Crystal record: AuInSn (Ima2)

This crystal was derived from AgInSn (Ima2) by replacing Ag by Au.

How was it computed?
The geometry is from r2SCAN (our DFT code, 500 eV cutoff) under symmetry constraints. Values from PBEsol (our DFT code), the machine-learned potential PET-OMat-S and optPBE-vdW (VASP) follow a separate relaxation.

Computing times, on virtual CPUs of a shared AMD EPYC server
Method | k-points | One run
r2SCAN (our DFT code) | 8×8×8 | 1.9 min on 1 CPU
r2SCAN (VASP) | 8×8×8 | not given
PBEsol (our DFT code) | 8×8×8 | 64 s on 1 CPU
optPBE-vdW (VASP) | 8×8×8 | not given
r2SCAN+rVV10 (our DFT code) | 8×8×8 | 71 s on 1 CPU
HSE06 (our DFT code) | 7×7×7 | 66 s on 6 CPUs
PET-OMat-S | n/a | under 1 s on 1 CPU
One run is the wall time to compute the 6-atom cell from scratch, at fixed geometry with those k-points, plus any analysis of its bands, orbitals and charges, which differs between methods.

optPBE-vdW is a nonlocal van der Waals functional whose exchange was fitted to molecular dimers. The density of states is a broadened average over interpolated bands, and can be 20% or more from the value at the Fermi level itself.

Where are the atoms?
The crystal is orthorhombic (Ima2). Its primitive cell in extended XYZ format, in Å:
6
Lattice="2.9883 -3.3905 3.3843 -2.9883 3.3905 3.3843 -2.9883 -3.3905 -3.3843" pbc="T T T"
Au 0 0 0.006
Au -2.988 0 0.006
In -1.494 -4.456 1.073
In -1.494 1.065 4.457
Sn -1.494 -1.066 2.331
Sn -1.494 -2.325 -1.053

What does the calculation predict?
Property | r2SCAN | PBEsol | PET-OMat-S | optPBE-vdW
Formation energy (eV/atom) | −0.070 | −0.144 | −0.141 | −0.101
Volume per atom (Å³) | 22.86 | 22.35 | 23.77 | 24.40
Bulk modulus (GPa) | n/a | 76 | n/a | n/a
Density of states at E_F (states/eV per atom) | 0.41 | 0.42 | n/a | 0.45
Highest phonon at Γ (cm⁻¹) | 134 | 144 | 129 | 124

It has no band gap in r2SCAN. It has none in HSE06 either.

What is known of its stability?
At 0 K, r2SCAN finds no imaginary vibration at the zone centre, though optPBE-vdW finds a vibration that is very soft or unstable.